Relaxed structures: TaCo2P2

In TaCo2P2, every P atom was replaced by As or Sb. Each began in the structure of TaCo2P2, and the atoms and the lattice relaxed within its symmetry.

TaCo2P2 (P-3m1), relaxed in optB86b-vdW (VASP):
{"group": "P-3m1", "cell": {"a": 3.603, "c": 5.824}, "sites": [["Co", "2d", "1/3", "2/3", 0.3578], ["P", "2d", "1/3", "2/3", 0.7373], ["Ta", "1a", 0, 0, 0]]}

TaCo2P2 (P-3m1), relaxed in MS0 (VASP):
{"group": "P-3m1", "cell": {"a": 3.587, "c": 5.757}, "sites": [["Co", "2d", "1/3", "2/3", 0.3596], ["P", "2d", "1/3", "2/3", 0.738], ["Ta", "1a", 0, 0, 0]]}

TaCo2As2 (P-3m1), unstable to distortion according to a learned potential, relaxed in PBEsol (our DFT code):
{"group": "P-3m1", "cell": {"a": 3.769, "c": 5.877}, "sites": [["As", "2d", "1/3", "2/3", 0.7413], ["Co", "2d", "1/3", "2/3", 0.3516], ["Ta", "1a", 0, 0, 0]]}

TaCo2As2 (P-3m1), unstable to distortion according to a learned potential, relaxed in optB86b-vdW (VASP):
{"group": "P-3m1", "cell": {"a": 3.805, "c": 5.914}, "sites": [["As", "2d", "1/3", "2/3", 0.7422], ["Co", "2d", "1/3", "2/3", 0.3512], ["Ta", "1a", 0, 0, 0]]}

TaCo2As2 (P-3m1), unstable to distortion according to a learned potential, relaxed in MS0 (VASP):
{"group": "P-3m1", "cell": {"a": 3.773, "c": 5.836}, "sites": [["As", "2d", "1/3", "2/3", 0.7431], ["Co", "2d", "1/3", "2/3", 0.3531], ["Ta", "1a", 0, 0, 0]]}

TaCo2As2 (P-3m1), unstable to distortion according to a learned potential, relaxed in HSE06 (our DFT code):
{"group": "P-3m1", "cell": {"a": 3.768, "c": 5.853}, "sites": [["As", "2d", "1/3", "2/3", 0.7419], ["Co", "2d", "1/3", "2/3", 0.3545], ["Ta", "1a", 0, 0, 0]]}

TaCo2Sb2 (P-3m1), unstable to distortion according to a learned potential, relaxed in PBEsol (our DFT code):
{"group": "P-3m1", "cell": {"a": 4.109, "c": 6.768}, "sites": [["Co", "2d", "1/3", "2/3", 0.1063], ["Sb", "2d", "1/3", "2/3", 0.7185], ["Ta", "1a", 0, 0, 0]]}

TaCo2Sb2 (P-3m1), unstable to distortion according to a learned potential, relaxed in optB86b-vdW (VASP):
{"group": "P-3m1", "cell": {"a": 4.133, "c": 6.831}, "sites": [["Co", "2d", "1/3", "2/3", 0.1057], ["Sb", "2d", "1/3", "2/3", 0.7177], ["Ta", "1a", 0, 0, 0]]}

TaCo2Sb2 (P-3m1), unstable to distortion according to a learned potential, relaxed in MS0 (VASP):
{"group": "P-3m1", "cell": {"a": 4.085, "c": 6.938}, "sites": [["Co", "2d", "1/3", "2/3", 0.1021], ["Sb", "2d", "1/3", "2/3", 0.7219], ["Ta", "1a", 0, 0, 0]]}

TaCo2Sb2 (P-3m1), unstable to distortion according to a learned potential, relaxed in HSE06 (our DFT code):
{"group": "P-3m1", "cell": {"a": 4.101, "c": 7.144}, "sites": [["Co", "2d", "1/3", "2/3", 0.0972], ["Sb", "2d", "1/3", "2/3", 0.7328], ["Ta", "1a", 0, 0, 0]]}

TaCo2As2 (P-3m1), held on the lattice of TaCo2P2, relaxed in r2SCAN (our DFT code):
{"group": "P-3m1", "cell": {"a": 3.586, "c": 5.817}, "sites": [["As", "2d", "1/3", "2/3", 0.7431], ["Co", "2d", "1/3", "2/3", 0.36], ["Ta", "1a", 0, 0, 0]]}

TaCo2As2 (P-3m1), held on the lattice of TaCo2P2, relaxed in PBEsol (our DFT code):
{"group": "P-3m1", "cell": {"a": 3.575, "c": 5.794}, "sites": [["As", "2d", "1/3", "2/3", 0.7437], ["Co", "2d", "1/3", "2/3", 0.3596], ["Ta", "1a", 0, 0, 0]]}

TaCo2As2 (P-3m1), held on the lattice of TaCo2P2, relaxed in optB86b-vdW (VASP):
{"group": "P-3m1", "cell": {"a": 3.603, "c": 5.824}, "sites": [["As", "2d", "1/3", "2/3", 0.7442], ["Co", "2d", "1/3", "2/3", 0.3594], ["Ta", "1a", 0, 0, 0]]}

TaCo2As2 (P-3m1), held on the lattice of TaCo2P2, relaxed in MS0 (VASP):
{"group": "P-3m1", "cell": {"a": 3.587, "c": 5.757}, "sites": [["As", "2d", "1/3", "2/3", 0.7445], ["Co", "2d", "1/3", "2/3", 0.3598], ["Ta", "1a", 0, 0, 0]]}

TaCo2As2 (P-3m1), held on the lattice of TaCo2P2, relaxed in HSE06 (our DFT code):
{"group": "P-3m1", "cell": {"a": 3.569, "c": 5.77}, "sites": [["As", "2d", "1/3", "2/3", 0.7427], ["Co", "2d", "1/3", "2/3", 0.3606], ["Ta", "1a", 0, 0, 0]]}
